Relaxed structures: TaNiB

Hydrostatic pressure was applied to TaNiB. The atoms and the lattice relaxed at each pressure.

TaNiB (Cmcm), relaxed in r2SCAN (our DFT code):
{"group": "Cmcm", "cell": {"a": 3.265, "b": 13.214, "c": 3.053}, "sites": [["B", "4c", 0, 0.4646, 0.75], ["Ni", "4c", 0, 0.2958, 0.75], ["Ta", "4c", 0, 0.0989, 0.75]]}

TaNiB (Cmcm), relaxed in PBEsol (our DFT code):
{"group": "Cmcm", "cell": {"a": 3.253, "b": 13.167, "c": 3.046}, "sites": [["B", "4c", 0, 0.4645, 0.75], ["Ni", "4c", 0, 0.2958, 0.75], ["Ta", "4c", 0, 0.0989, 0.75]]}

TaNiB (Cmcm), relaxed in BEEF-vdW (VASP):
{"group": "Cmcm", "cell": {"a": 3.291, "b": 13.369, "c": 3.068}, "sites": [["B", "4c", 0, 0.4651, 0.75], ["Ni", "4c", 0, 0.2961, 0.75], ["Ta", "4c", 0, 0.098, 0.75]]}

TaNiB (Cmcm), relaxed in r2SCAN+rVV10 (our DFT code):
{"group": "Cmcm", "cell": {"a": 3.258, "b": 13.182, "c": 3.046}, "sites": [["B", "4c", 0, 0.4645, 0.75], ["Ni", "4c", 0, 0.2957, 0.75], ["Ta", "4c", 0, 0.0991, 0.75]]}

TaNiB (Cmcm), relaxed in HSE06 (our DFT code):
{"group": "Cmcm", "cell": {"a": 3.269, "b": 13.158, "c": 3.052}, "sites": [["B", "4c", 0, 0.465, 0.75], ["Ni", "4c", 0, 0.2961, 0.75], ["Ta", "4c", 0, 0.0995, 0.75]]}

TaNiB (Cmcm), at 2 GPa, relaxed in r2SCAN (our DFT code):
{"group": "Cmcm", "cell": {"a": 3.257, "b": 13.182, "c": 3.046}, "sites": [["B", "4c", 0, 0.4646, 0.75], ["Ni", "4c", 0, 0.2957, 0.75], ["Ta", "4c", 0, 0.099, 0.75]]}

TaNiB (Cmcm), at 2 GPa, relaxed in PBEsol (our DFT code):
{"group": "Cmcm", "cell": {"a": 3.245, "b": 13.137, "c": 3.039}, "sites": [["B", "4c", 0, 0.4645, 0.75], ["Ni", "4c", 0, 0.2957, 0.75], ["Ta", "4c", 0, 0.099, 0.75]]}

TaNiB (Cmcm), at 2 GPa, relaxed in BEEF-vdW (VASP):
{"group": "Cmcm", "cell": {"a": 3.282, "b": 13.333, "c": 3.06}, "sites": [["B", "4c", 0, 0.465, 0.25], ["Ni", "4c", 0, 0.296, 0.25], ["Ta", "4c", 0, 0.0981, 0.25]]}

TaNiB (Cmcm), at 2 GPa, relaxed in r2SCAN+rVV10 (our DFT code):
{"group": "Cmcm", "cell": {"a": 3.25, "b": 13.152, "c": 3.039}, "sites": [["B", "4c", 0, 0.4645, 0.75], ["Ni", "4c", 0, 0.2956, 0.75], ["Ta", "4c", 0, 0.0991, 0.75]]}

TaNiB (Cmcm), at 2 GPa, relaxed in HSE06 (our DFT code):
{"group": "Cmcm", "cell": {"a": 3.26, "b": 13.125, "c": 3.045}, "sites": [["B", "4c", 0, 0.4649, 0.75], ["Ni", "4c", 0, 0.296, 0.75], ["Ta", "4c", 0, 0.0996, 0.75]]}

TaNiB (Cmcm), at 4 GPa, relaxed in r2SCAN (our DFT code):
{"group": "Cmcm", "cell": {"a": 3.249, "b": 13.151, "c": 3.039}, "sites": [["B", "4c", 0, 0.4645, 0.75], ["Ni", "4c", 0, 0.2956, 0.75], ["Ta", "4c", 0, 0.099, 0.75]]}

TaNiB (Cmcm), at 4 GPa, relaxed in PBEsol (our DFT code):
{"group": "Cmcm", "cell": {"a": 3.237, "b": 13.108, "c": 3.032}, "sites": [["B", "4c", 0, 0.4645, 0.75], ["Ni", "4c", 0, 0.2956, 0.75], ["Ta", "4c", 0, 0.0991, 0.75]]}

TaNiB (Cmcm), at 4 GPa, relaxed in BEEF-vdW (VASP):
{"group": "Cmcm", "cell": {"a": 3.273, "b": 13.3, "c": 3.053}, "sites": [["B", "4c", 0, 0.465, 0.75], ["Ni", "4c", 0, 0.2959, 0.75], ["Ta", "4c", 0, 0.0982, 0.75]]}

TaNiB (Cmcm), at 4 GPa, relaxed in r2SCAN+rVV10 (our DFT code):
{"group": "Cmcm", "cell": {"a": 3.242, "b": 13.122, "c": 3.032}, "sites": [["B", "4c", 0, 0.4645, 0.25], ["Ni", "4c", 0, 0.2955, 0.25], ["Ta", "4c", 0, 0.0992, 0.25]]}

TaNiB (Cmcm), at 4 GPa, relaxed in HSE06 (our DFT code):
{"group": "Cmcm", "cell": {"a": 3.252, "b": 13.095, "c": 3.038}, "sites": [["B", "4c", 0, 0.4649, 0.75], ["Ni", "4c", 0, 0.2959, 0.75], ["Ta", "4c", 0, 0.0997, 0.75]]}

TaNiB (Cmcm), at 8 GPa, relaxed in r2SCAN (our DFT code):
{"group": "Cmcm", "cell": {"a": 3.233, "b": 13.094, "c": 3.026}, "sites": [["B", "4c", 0, 0.4645, 0.75], ["Ni", "4c", 0, 0.2954, 0.75], ["Ta", "4c", 0, 0.0992, 0.75]]}

TaNiB (Cmcm), at 8 GPa, relaxed in PBEsol (our DFT code):
{"group": "Cmcm", "cell": {"a": 3.221, "b": 13.052, "c": 3.019}, "sites": [["B", "4c", 0, 0.4644, 0.75], ["Ni", "4c", 0, 0.2955, 0.75], ["Ta", "4c", 0, 0.0992, 0.75]]}

TaNiB (Cmcm), at 8 GPa, relaxed in BEEF-vdW (VASP):
{"group": "Cmcm", "cell": {"a": 3.257, "b": 13.236, "c": 3.039}, "sites": [["B", "4c", 0, 0.4649, 0.75], ["Ni", "4c", 0, 0.2957, 0.75], ["Ta", "4c", 0, 0.0984, 0.75]]}

TaNiB (Cmcm), at 8 GPa, relaxed in r2SCAN+rVV10 (our DFT code):
{"group": "Cmcm", "cell": {"a": 3.227, "b": 13.067, "c": 3.02}, "sites": [["B", "4c", 0, 0.4644, 0.25], ["Ni", "4c", 0, 0.2953, 0.25], ["Ta", "4c", 0, 0.0993, 0.25]]}

TaNiB (Cmcm), at 8 GPa, relaxed in HSE06 (our DFT code):
{"group": "Cmcm", "cell": {"a": 3.237, "b": 13.039, "c": 3.026}, "sites": [["B", "4c", 0, 0.4649, 0.75], ["Ni", "4c", 0, 0.2957, 0.75], ["Ta", "4c", 0, 0.0998, 0.75]]}
